Crystal record: Ti2VReS8 (Imm2)

Ti2VReS8 was derived from W2VReS8 (Imm2; itself made from WS2 by substitution) by replacing W by Mo, then replacing Mo by Ti.

rVV10: plane-wave DFT (our DFT code), gave the structure
r2SCAN+D3(BJ): meta-GGA DFT (our DFT code), relaxed for itself
HSE06+D3(BJ): hybrid DFT (our DFT code), relaxed for itself

Computing times, on virtual CPUs of a shared AMD EPYC server
Method | k-points | One run
rVV10 (our DFT code) | 9×9×9 | 1.8 min on 2 CPUs
r2SCAN+D3(BJ) (our DFT code) | 9×9×9 | 2.9 min on 1 CPU
TASK (VASP) | 9×9×9 | not given
HSE06+D3(BJ) (our DFT code) | 9×9×9 | 81 s on 16 CPUs
One run is the wall time to compute the 12-atom cell from scratch, at fixed geometry with those k-points, plus any analysis of its bands, orbitals and charges, which differs between methods.

The formation energy's elemental references include the S8 molecule. HSE06+D3(BJ) (our DFT code): In tests on layered crystals, this functional made a layer's own lattice about 1% too small, and put the layers about 3% too close. HSE06+D3(BJ) tends to make a metal's bands too wide and its moments too large, so a GGA is often nearer to measurement. The density of states is a broadened average over interpolated bands, and can be 20% or more from the value at the Fermi level itself. The geometry comes from the rVV10 functional, which tends to make lattice constants too large, by up to about 3%.

data_Ti2VReS8
_symmetry_space_group_name_H-M 'Imm2'
_symmetry_Int_Tables_number 44
_cell_length_a 3.257
_cell_length_b 24.349
_cell_length_c 5.659
_cell_angle_alpha 90
_cell_angle_beta 90
_cell_angle_gamma 90
loop_
_atom_site_label
_atom_site_fract_x
_atom_site_fract_y
_atom_site_fract_z
S1 0 0.3134 0.3344
S2 0 0.062 0.6627
S3 0 0.1871 0.3331
S4 0 0.4383 0.6696
V1 0 0 0.3326
Ti1 0 0.2493 0.6664
Re1 0 0.5 0.3351

Property | rVV10 | r2SCAN+D3(BJ) | HSE06+D3(BJ)
Formation energy (eV/atom) | −1.066 | −1.179 | −1.192
Volume per atom (Å³) | 18.70 | 18.09 | 16.93
Bulk modulus (GPa) | 52 | 53 | n/a
Density of states within 0.4 eV of E_F (states/eV per atom) | 0.32 | 0.27 | n/a
Shear modulus (GPa) | 25 | 30 | n/a
Highest phonon at Γ (cm⁻¹) | 423 | 456 | n/a

It has no band gap in rVV10, and the states at the Fermi level are mainly Ti d.

At 0 K, rVV10 finds no imaginary vibration at the zone centre.